Relaxed structures: In2SeS

One point defect at a time was put into a sheet of In2SeS: In vacancy (next to 1 In, 2 S and 1 Se); Se vacancy. The perfect cell has 32 atoms. Its lattice was held, and the atoms relaxed.

A sheet of In2SeS, relaxed in r2SCAN:
32
Lattice="7.9197 6.8492 0 -7.9197 6.8492 0 0 0 18.4749" pbc="T T F"
Se -3.96 4.531 6.531
Se 0 4.531 6.531
Se 3.96 4.531 6.531
Se 0 11.38 6.531
S -5.94 7.954 6.715
S -1.98 7.954 6.715
S 1.98 7.954 6.715
S 5.94 7.954 6.715
In 0 2.231 7.837
In -5.94 5.686 7.84
In -1.98 5.686 7.84
In 1.98 5.686 7.84
In 5.94 5.686 7.84
In -3.96 9.08 7.837
In 0 9.08 7.837
In 3.96 9.08 7.837
In 0 2.261 10.635
In -5.94 5.656 10.638
In -1.98 5.656 10.638
In 1.98 5.656 10.638
In 5.94 5.656 10.638
In -3.96 9.11 10.635
In 0 9.11 10.635
In 3.96 9.11 10.635
S -3.96 4.529 11.76
S 0 4.529 11.76
S 3.96 4.529 11.76
S 0 11.378 11.76
Se -5.94 7.955 11.944
Se -1.98 7.955 11.944
Se 1.98 7.955 11.944
Se 5.94 7.955 11.944

A sheet of In2SeS, relaxed in r2SCAN+D3(BJ)-ATM:
32
Lattice="7.8858 6.8195 0 -7.8858 6.8195 0 0 0 18.4749" pbc="T T F"
Se -3.943 4.511 6.529
Se 0 4.511 6.529
Se 3.943 4.511 6.529
Se 0 11.331 6.529
S -5.914 7.919 6.713
S -1.971 7.919 6.713
S 1.971 7.919 6.713
S 5.914 7.919 6.713
In 0 2.222 7.84
In -5.914 5.661 7.845
In -1.971 5.661 7.845
In 1.971 5.661 7.845
In 5.914 5.661 7.845
In -3.943 9.041 7.84
In 0 9.041 7.84
In 3.943 9.041 7.84
In 0 2.251 10.63
In -5.914 5.632 10.635
In -1.971 5.632 10.635
In 1.971 5.632 10.635
In 5.914 5.632 10.635
In -3.943 9.07 10.63
In 0 9.07 10.63
In 3.943 9.07 10.63
S -3.943 4.509 11.762
S 0 4.509 11.762
S 3.943 4.509 11.762
S 0 11.329 11.762
Se -5.914 7.921 11.946
Se -1.971 7.921 11.946
Se 1.971 7.921 11.946
Se 5.914 7.921 11.946

A neutral In vacancy (next to 1 In, 2 S and 1 Se) in a sheet of In2SeS, 32-atom cell, spin-polarized, relaxed in r2SCAN:
31
Lattice="7.9197 6.8492 0 -7.9197 6.8492 0 0 0 18.4749" pbc="T T F"
Se -3.918 4.706 6.42
Se -0.042 11.556 6.42
S -5.94 8.084 6.749
S -2.093 8.061 6.705
S 1.98 8.108 6.673
S 6.053 8.061 6.705
Se 0.118 4.751 7.001
Se 3.842 4.751 7.001
In -0.075 9.252 7.66
In 4.035 9.252 7.66
In -5.94 5.766 7.774
In 0.046 2.275 8.017
In -2.089 5.846 7.963
In 6.049 5.846 7.963
In -4.006 9.124 8.017
In 1.98 6.134 8.242
In -0.047 8.955 10.425
In 4.006 8.955 10.425
In -5.94 5.563 10.572
Se 1.98 7.174 10.701
In -0.006 2.212 10.815
In -2.018 5.487 10.758
In 5.978 5.487 10.758
In -3.954 9.061 10.815
S -4.07 4.295 11.703
S -0.01 4.479 11.696
S 3.97 4.479 11.696
S 0.111 11.144 11.703
Se -1.888 7.851 11.947
Se 5.847 7.851 11.947
Se -5.94 7.781 12.014

A neutral In vacancy (next to 1 In, 2 S and 1 Se) in a sheet of In2SeS, 32-atom cell, spin-polarized, relaxed in PBEsol:
31
Lattice="7.8426 6.7815 0 -7.8426 6.7815 0 0 0 18.4749" pbc="T T F"
Se -3.881 4.663 6.428
Se -0.041 11.445 6.428
S -5.882 8.01 6.736
S -2.071 7.978 6.698
S 1.961 8.015 6.66
S 5.992 7.978 6.698
Se 0.106 4.695 6.972
Se 3.816 4.695 6.972
In -0.067 9.153 7.669
In 3.988 9.153 7.669
In -5.882 5.721 7.792
In 0.042 2.25 8.027
In -2.07 5.791 7.985
In 5.991 5.791 7.985
In -3.963 9.032 8.027
In 1.961 6.047 8.227
In -0.034 8.844 10.421
In 3.955 8.844 10.421
In -5.882 5.52 10.567
Se 1.961 7.014 10.697
In 0.004 2.211 10.8
In -2.002 5.446 10.751
In 5.923 5.446 10.751
In -3.925 8.993 10.8
S -4.032 4.242 11.704
S 0.023 4.477 11.698
S 3.898 4.477 11.698
S 0.111 11.023 11.704
Se -5.882 7.713 12.031
Se -1.873 7.793 11.963
Se 5.795 7.793 11.963

A neutral In vacancy (next to 1 In, 2 S and 1 Se) in a sheet of In2SeS, 32-atom cell, spin-polarized, relaxed in r2SCAN+D3(BJ)-ATM:
31
Lattice="7.8858 6.8195 0 -7.8858 6.8195 0 0 0 18.4749" pbc="T T F"
Se -3.9 4.685 6.414
Se -0.043 11.505 6.414
S -2.082 8.026 6.698
S 6.025 8.026 6.698
S 1.971 8.067 6.68
S -5.914 8.048 6.754
Se 0.116 4.731 7.004
Se 3.827 4.731 7.004
In -0.075 9.213 7.666
In 4.018 9.213 7.666
In -5.914 5.734 7.776
In 0.04 2.265 8.018
In -2.086 5.823 7.967
In 6.029 5.823 7.967
In -3.983 9.085 8.018
In 1.971 6.102 8.257
In -0.048 8.918 10.424
In 3.991 8.918 10.424
In -5.914 5.533 10.567
Se 1.971 7.14 10.708
In -0.007 2.2 10.808
In -2.012 5.467 10.752
In 5.955 5.467 10.752
In -3.936 9.02 10.808
S -4.052 4.275 11.711
S 0.005 4.469 11.68
S 3.938 4.469 11.68
S 0.109 11.095 11.711
Se -5.914 7.744 12.009
Se -1.879 7.819 11.954
Se 5.822 7.819 11.954

A neutral Se vacancy in a sheet of In2SeS, 32-atom cell, relaxed in r2SCAN:
31
Lattice="7.9197 6.8492 0 -7.9197 6.8492 0 0 0 18.4749" pbc="T T F"
Se 0.013 4.531 6.538
Se 3.947 4.531 6.538
S -5.94 7.959 6.544
Se -3.946 4.535 6.556
Se -0.014 11.385 6.556
S -1.969 7.951 6.758
S 1.98 7.974 6.757
S 5.929 7.951 6.758
In 0.055 2.201 7.798
In -5.94 5.758 7.776
In -4.015 9.05 7.798
In -1.955 5.674 7.865
In 1.98 5.694 7.86
In 5.915 5.674 7.865
In -0.001 9.096 7.88
In 3.961 9.096 7.88
In 0.3 2.086 10.625
In -5.94 5.942 10.607
In -4.26 8.935 10.625
In -1.942 5.615 10.66
In 1.98 5.643 10.656
In 5.902 5.615 10.66
In -0.016 9.164 10.68
In 3.976 9.164 10.68
S 0.049 4.403 11.731
S 3.911 4.403 11.731
S -4.022 4.638 11.736
S 0.063 11.487 11.736
Se -2.084 7.967 11.892
Se 6.044 7.967 11.892
Se 1.98 7.958 11.962

A neutral Se vacancy in a sheet of In2SeS, 32-atom cell, relaxed in PBEsol:
31
Lattice="7.8426 6.7815 0 -7.8426 6.7815 0 0 0 18.4749" pbc="T T F"
Se 0.014 4.486 6.533
Se 3.908 4.486 6.533
S -5.882 7.879 6.52
Se -3.906 4.491 6.551
Se -0.015 11.272 6.551
S -1.949 7.871 6.751
S 1.961 7.894 6.753
S 5.87 7.871 6.751
In 0.061 2.174 7.803
In -5.882 5.706 7.789
In -3.982 8.956 7.803
In -1.936 5.617 7.881
In 1.961 5.636 7.877
In 5.858 5.617 7.881
In -0.001 9.007 7.894
In 3.923 9.007 7.894
In 0.304 2.053 10.607
In -5.882 5.916 10.596
In -4.225 8.834 10.607
In -1.918 5.557 10.653
In 1.961 5.584 10.65
In 5.839 5.557 10.653
In -0.015 9.081 10.67
In 3.936 9.081 10.67
S 0.05 4.345 11.74
S 3.872 4.345 11.74
S -3.99 4.604 11.743
S 0.069 11.385 11.743
Se -2.066 7.892 11.898
Se 5.987 7.892 11.898
Se 1.961 7.879 11.97

A neutral Se vacancy in a sheet of In2SeS, 32-atom cell, relaxed in r2SCAN+D3(BJ)-ATM:
31
Lattice="7.8858 6.8195 0 -7.8858 6.8195 0 0 0 18.4749" pbc="T T F"
Se 0.013 4.51 6.536
Se 3.93 4.51 6.536
S -5.914 7.922 6.54
Se -3.93 4.517 6.554
Se -0.013 11.336 6.554
S -1.961 7.917 6.757
S 1.971 7.939 6.754
S 5.904 7.917 6.757
In 0.057 2.19 7.802
In -5.914 5.733 7.786
In -4 9.01 7.802
In -1.947 5.648 7.869
In 5.89 5.648 7.869
In 1.971 5.669 7.863
In -0.001 9.058 7.883
In 3.944 9.058 7.883
In 0.301 2.071 10.621
In -5.914 5.933 10.607
In -4.244 8.89 10.621
In -1.931 5.588 10.656
In 1.971 5.619 10.652
In 5.874 5.588 10.656
In -0.014 9.128 10.674
In 3.957 9.128 10.674
S 0.05 4.379 11.733
S 3.893 4.379 11.733
S -4.008 4.623 11.738
S 0.065 11.442 11.738
Se -2.074 7.933 11.891
Se 6.017 7.933 11.891
Se 1.971 7.924 11.963
